PtCrO3 (R-3)

The starting structure is that of MnSnO3 (R-3), with Mn replaced by Cr, and Sn replaced by Pt.

Method
VASP relaxed the atoms and the lattice in PBE+U, with PBE PAW potentials (O, Cr_pv, Pt), a 520 eV cutoff, Gaussian smearing of 0.05 eV, U = 3.7 eV on Cr d and 5×5×5 k-points along the computed cell's own vectors. r2SCAN was run once at that geometry, with no U, from the same starting spins. Its potential for Cr has the 3p shell in the core. The spins are collinear and spin–orbit coupling is left out, so no moment has an orbital part. An atom's moment is the part within a sphere round it, so the atoms' moments needn't add up to the cell's. In a test, such moments on V to Ni lay typically 0.2 to 0.4 μB from measured ordered moments. In a test, a search of spin orders like the one below ended with antiparallel spins for three in four known antiferromagnets, and with parallel ones for seven in eight ferromagnets.

Computing times, on virtual CPUs of a shared Intel Xeon server
Method | k-points | Work | Runs | Total CPU time
PBE+U (VASP) | 5×5×5 | 1 cell of 20 atoms, relaxed | 13 | 3.6 h
r2SCAN (VASP) | 5×5×5 | 1 cell of 20 atoms, fixed geometry | 1 | 48 min
A total includes any relaxation, mostly from another method's geometry, and further runs for band edges, spin states, other properties or references, whose cells and meshes can differ.

A machine-learned potential finds that the relaxed structure, once disturbed, distorts and gains about 117 meV per atom or more. In a metal, r2SCAN tends to overstate moments. The PBE+U formation energy is against the pure elements, each relaxed by the same method but with no U on Cr. It includes the fitted corrections of Wang et al. (2021) that the Materials Project uses: −0.687 eV for each O and −1.999 eV for each Cr. In a test on known compounds, such values lay typically 0.05 eV per atom from measured enthalpies, and over 0.18 in one case of ten. It doesn't show whether the crystal is stable against other compounds.

Results
Property | Method and value
Net spin moment of the 20-atom cell | PBE+U gives 0.00 μB, r2SCAN gives 0.00 μB
Formation energy | PBE+U gives −1.319 eV/atom
Volume | PBE+U gives 11.32 Å³ per atom

In PBE+U the state given has antiparallel spins that cancel, and no gap or one of under 0.1 eV. Its spins started with sizes of 4 μB on Cr. The cell was doubled to hold this order. The crystal was first relaxed from a start with parallel spins, and two other patterns of signs were then tried at that geometry. The lower lay 42 meV per atom of Cr below the first state, so it was relaxed in its turn and is the one given. The first had parallel spins, with a net moment of 11.57 μB for this cell. An order that wasn't tried may lie lower. The relaxation kept the symmetry of the atoms and their starting spins. Any distortions of under 0.02 Å were then averaged out.

Structure
The crystal is trigonal (R-3). Its 20-atom cell in fractional coordinates:
a, b, c = 5.274, 5.274, 9.88 Å; α, β, γ = 105.48°, 90°, 60°
O 0.125 0.4442 0.6182
O 0.826 0.0489 0.6182
O 0.4307 0.7432 0.6182
O 0.375 0.5558 0.8818
O 0.0693 0.2568 0.8818
O 0.674 0.9511 0.8818
O 0.625 0.4442 0.1182
O 0.326 0.0489 0.1182
O 0.9307 0.7432 0.1182
O 0.875 0.5558 0.3818
O 0.5693 0.2568 0.3818
O 0.174 0.9511 0.3818
Cr 0.8245 0.351 0.5266
Cr 0.6755 0.649 0.9734
Cr 0.3245 0.351 0.0266
Cr 0.1755 0.649 0.4734
Pt 0.9237 0.1526 0.2289
Pt 0.5763 0.8474 0.2711
Pt 0.4237 0.1526 0.7289
Pt 0.0763 0.8474 0.7711

Spin moments in μB, in the same order of atoms:
PBE+U: −0.09 −0.09 −0.09 0.09 0.09 0.09 0.09 0.09 0.09 −0.09 −0.09 −0.09 3.10 −3.10 −3.10 3.10 −0.41 0.41 0.41 −0.41
r2SCAN: −0.08 −0.08 −0.08 0.08 0.08 0.08 0.08 0.08 0.08 −0.08 −0.08 −0.08 2.97 −2.97 −2.97 2.97 −0.52 0.52 0.52 −0.52